Relaxed structures: In4B3P7

Hydrostatic pressure was applied to In4B3P7. The atoms and the lattice relaxed at each pressure.

In4B3P7 (Imm2), at 3 GPa, relaxed in r2SCAN (VASP):
{"group": "Imm2", "cell": {"a": 3.619, "b": 25.43, "c": 5.518}, "sites": [["B", "2b", 0, 0.5, 0.9972], ["B", "4d", 0, 0.366, 0.0042], ["In", "4d", 0, 0.0718, 0.9963], ["In", "4d", 0, 0.2147, 0.0094], ["P", "2a", 0, 0, 0.3045], ["P", "4d", 0, 0.1419, 0.3142], ["P", "4d", 0, 0.3028, 0.2117], ["P", "4d", 0, 0.4332, 0.1882]]}

In4B3P7 (Imm2), at 3 GPa, relaxed in PBEsol (VASP):
{"group": "Imm2", "cell": {"a": 3.591, "b": 25.292, "c": 5.495}, "sites": [["B", "2b", 0, 0.5, 0.9958], ["B", "4d", 0, 0.3664, 0.0028], ["In", "4d", 0, 0.072, 0.9964], ["In", "4d", 0, 0.215, 0.0106], ["P", "2a", 0, 0, 0.3056], ["P", "4d", 0, 0.142, 0.3161], ["P", "4d", 0, 0.3033, 0.2115], ["P", "4d", 0, 0.4334, 0.1869]]}

In4B3P7 (Imm2), at 6 GPa, relaxed in r2SCAN (VASP):
{"group": "Imm2", "cell": {"a": 3.577, "b": 25.213, "c": 5.48}, "sites": [["B", "2b", 0, 0.5, 0.9959], ["B", "4d", 0, 0.3662, 0.0033], ["In", "4d", 0, 0.072, 0.9962], ["In", "4d", 0, 0.2151, 0.0112], ["P", "2a", 0, 0, 0.304], ["P", "4d", 0, 0.142, 0.3147], ["P", "4d", 0, 0.3032, 0.2124], ["P", "4d", 0, 0.4334, 0.1872]]}

In4B3P7 (Imm2), at 6 GPa, relaxed in PBEsol (VASP):
{"group": "Imm2", "cell": {"a": 3.55, "b": 25.074, "c": 5.457}, "sites": [["B", "2a", 0, 0, 0.0057], ["B", "4d", 0, 0.1335, 0.9982], ["In", "4d", 0, 0.2845, 0.9875], ["In", "4d", 0, 0.4277, 0.0038], ["P", "2b", 0, 0.5, 0.6952], ["P", "4d", 0, 0.0664, 0.8142], ["P", "4d", 0, 0.1962, 0.7874], ["P", "4d", 0, 0.3578, 0.6835]]}

In4B3P7 (Imm2), at 12 GPa, relaxed in r2SCAN (VASP):
{"group": "Imm2", "cell": {"a": 3.507, "b": 24.838, "c": 5.415}, "sites": [["B", "2a", 0, 0, 0.0066], ["B", "4d", 0, 0.1335, 0.9984], ["In", "4d", 0, 0.2841, 0.9857], ["In", "4d", 0, 0.4277, 0.004], ["P", "2b", 0, 0.5, 0.6971], ["P", "4d", 0, 0.0664, 0.8145], ["P", "4d", 0, 0.1961, 0.7859], ["P", "4d", 0, 0.3577, 0.6846]]}

In4B3P7 (Imm2), at 12 GPa, relaxed in PBEsol (VASP):
{"group": "Imm2", "cell": {"a": 3.468, "b": 24.709, "c": 5.4}, "sites": [["B", "2a", 0, 0, 0.9905], ["B", "4d", 0, 0.133, 0], ["In", "4d", 0, 0.2833, 0.0172], ["In", "4d", 0, 0.4272, 0.9961], ["P", "2b", 0, 0.5, 0.3022], ["P", "4d", 0, 0.0661, 0.1831], ["P", "4d", 0, 0.1951, 0.2154], ["P", "4d", 0, 0.3574, 0.3167]]}
